Relaxed structures: RuCo3NiAg3

The Co and Ni atoms of RuCo3NiAg3 were arranged in different patterns on the sites that they share. All patterns used one cell of 16 atoms with 8 of these sites, and the atoms and the lattice relaxed.

RuCo3NiAg3 (P1), P1 order with 40% unlike pairs, spin-polarized, relaxed in PBEsol:
16
Lattice="-4.6463 -1.307 -0.401 0.001 -5.2315 -0.0001 1.148 1.3078 8.7867" pbc="T T T"
Ag -1.619 -3.922 0.118
Ag -1.614 -1.308 0.097
Ag -4.211 -1.305 1.234
Ag -4.205 -3.924 1.252
Ru -2.168 -5.251 2.646
Ru -2.172 -2.595 2.646
Ag -0.153 -3.924 4.118
Ag -0.14 -1.307 4.118
Ni -2.696 -3.923 4.701
Co -2.671 -1.31 4.748
Co -1.315 -2.624 6.232
Co -1.322 0.011 6.235
Co 0.709 -3.926 6.723
Co 0.694 -1.31 6.727
Co -2.553 -3.916 7.715
Ni -2.542 -1.312 7.775

RuCo3NiAg3 (P1), P1 order with 40% unlike pairs, spin-polarized, relaxed in r2SCAN (doubtful):
16
Lattice="-4.7189 -1.3729 -0.3753 0.0013 -5.4967 0.0013 1.135 1.3718 8.5894" pbc="T T T"
Ag -1.641 -4.119 0.174
Ag -1.642 -1.378 0.154
Ag -4.26 -4.124 1.176
Ag -4.272 -1.371 1.163
Ru -2.239 -5.526 2.676
Ru -2.234 -2.721 2.665
Ag -0.178 -4.12 3.978
Ag -0.151 -1.376 3.976
Ni -2.819 -4.12 4.718
Co -2.808 -1.375 4.732
Co -1.271 -2.747 6.038
Co -1.27 -0.006 6.031
Co 0.591 -1.382 6.646
Co 0.6 -4.118 6.657
Co -2.513 -4.12 7.441
Ni -2.553 -1.38 7.497

RuCo3NiAg3 (P1), P1 order with 53% unlike pairs, spin-polarized, relaxed in PBEsol:
16
Lattice="-4.6894 -1.3121 -0.3969 0.0002 -5.2562 -0.0002 1.1603 1.3131 8.6772" pbc="T T T"
Ag -1.623 -3.946 0.115
Ag -1.628 -1.317 0.098
Ag -4.237 -3.941 1.216
Ag -4.234 -1.315 1.218
Ru -2.186 -5.261 2.642
Ru -2.195 -2.626 2.639
Ag -0.136 -3.943 4.057
Ag -0.141 -1.315 4.07
Co -2.701 -3.926 4.672
Co -2.7 -1.336 4.685
Ni -1.289 0.019 6.12
Co -1.332 -2.641 6.15
Co 0.736 -3.943 6.639
Ni 0.67 -1.333 6.663
Co -2.563 -3.945 7.619
Co -2.558 -1.312 7.607

RuCo3NiAg3 (P1), P1 order with 53% unlike pairs, spin-polarized, relaxed in r2SCAN (doubtful):
16
Lattice="-4.7224 -1.3701 -0.3774 0.0086 -5.5189 0.0003 1.1409 1.376 8.5611" pbc="T T T"
Ag -1.628 -1.387 0.12
Ag -1.6 -4.134 0.178
Ag -4.254 -4.125 1.208
Ag -4.261 -1.377 1.152
Ru -2.23 -5.544 2.654
Ru -2.23 -2.725 2.669
Ag -0.172 -4.149 3.964
Ag -0.166 -1.369 3.984
Co -2.813 -4.144 4.644
Co -2.809 -1.375 4.69
Co -1.295 -2.776 5.979
Ni -1.312 0.024 6.002
Co 0.691 -4.132 6.643
Ni 0.624 -1.417 6.611
Co -2.493 -4.074 7.484
Co -2.517 -1.441 7.458

RuCo3NiAg3 (P1), P1 order with 47% unlike pairs, spin-polarized, relaxed in PBEsol:
16
Lattice="-4.7047 -1.3146 -0.3946 -0.0033 -5.2537 -0.0004 1.162 1.3135 8.657" pbc="T T T"
Ag -1.64 -3.939 0.102
Ag -1.628 -1.314 0.116
Ag -4.254 -3.944 1.209
Ag -4.247 -1.316 1.214
Ru -2.199 -5.252 2.636
Ru -2.207 -2.634 2.64
Ag -0.142 -3.944 4.048
Ag -0.142 -1.319 4.056
Co -2.714 -3.961 4.682
Co -2.714 -1.302 4.67
Ni -1.299 -2.641 6.109
Co -1.317 -0.006 6.133
Co 0.705 -3.939 6.634
Ni 0.687 -1.305 6.643
Co -2.573 -3.958 7.587
Co -2.57 -1.302 7.585

RuCo3NiAg3 (P1), P1 order with 47% unlike pairs, spin-polarized, relaxed in r2SCAN (doubtful):
16
Lattice="-4.7111 -1.3913 -0.3806 -0.0086 -5.542 0.0025 1.1478 1.382 8.5635" pbc="T T T"
Ag -1.631 -4.156 0.126
Ag -1.592 -1.387 0.173
Ag -4.249 -4.169 1.156
Ag -4.246 -1.39 1.204
Ru -2.226 -5.537 2.67
Ru -2.235 -2.781 2.66
Ag -0.179 -4.152 3.97
Ag -0.176 -1.408 3.982
Co -2.807 -4.178 4.673
Co -2.822 -1.391 4.652
Ni -1.337 -2.777 6.011
Co -1.276 -0.023 5.975
Co 0.624 -4.158 6.609
Ni 0.686 -1.385 6.651
Co -2.494 -4.254 7.472
Co -2.5 -1.306 7.469

RuCo3NiAg3 (P1), P1 order with 43% unlike pairs, spin-polarized, relaxed in PBEsol:
16
Lattice="-4.6623 -1.311 -0.4043 -0.0013 -5.2452 -0.0043 1.1607 1.3174 8.7384" pbc="T T T"
Ag -1.618 -3.935 0.08
Ag -1.623 -1.311 0.117
Ag -4.221 -3.931 1.215
Ag -4.222 -1.308 1.228
Ru -2.187 -5.234 2.641
Ru -2.186 -2.633 2.643
Ag -0.144 -3.932 4.09
Ag -0.143 -1.313 4.084
Co -2.679 -3.95 4.719
Co -2.685 -1.304 4.689
Ni -1.286 -2.608 6.176
Co -1.291 -0.024 6.191
Co 0.718 -3.951 6.68
Co 0.744 -1.294 6.677
Ni -2.533 -3.934 7.708
Co -2.555 -1.287 7.67

RuCo3NiAg3 (P1), P1 order with 43% unlike pairs, spin-polarized, relaxed in r2SCAN (doubtful):
16
Lattice="-4.7333 -1.3804 -0.3719 0.0016 -5.5343 0.0001 1.1384 1.3824 8.5154" pbc="T T T"
Ag -1.64 -4.157 0.128
Ag -1.64 -1.383 0.176
Ag -4.273 -4.151 1.149
Ag -4.275 -1.382 1.168
Ru -2.238 -5.516 2.664
Ru -2.247 -2.789 2.662
Ag -0.163 -4.147 3.941
Ag -0.176 -1.392 3.94
Co -2.814 -4.152 4.692
Co -2.834 -1.38 4.66
Ni -1.275 -2.76 5.955
Co -1.278 -0.017 5.965
Co 0.638 -4.178 6.587
Co 0.667 -1.366 6.597
Ni -2.542 -4.168 7.432
Co -2.541 -1.36 7.403
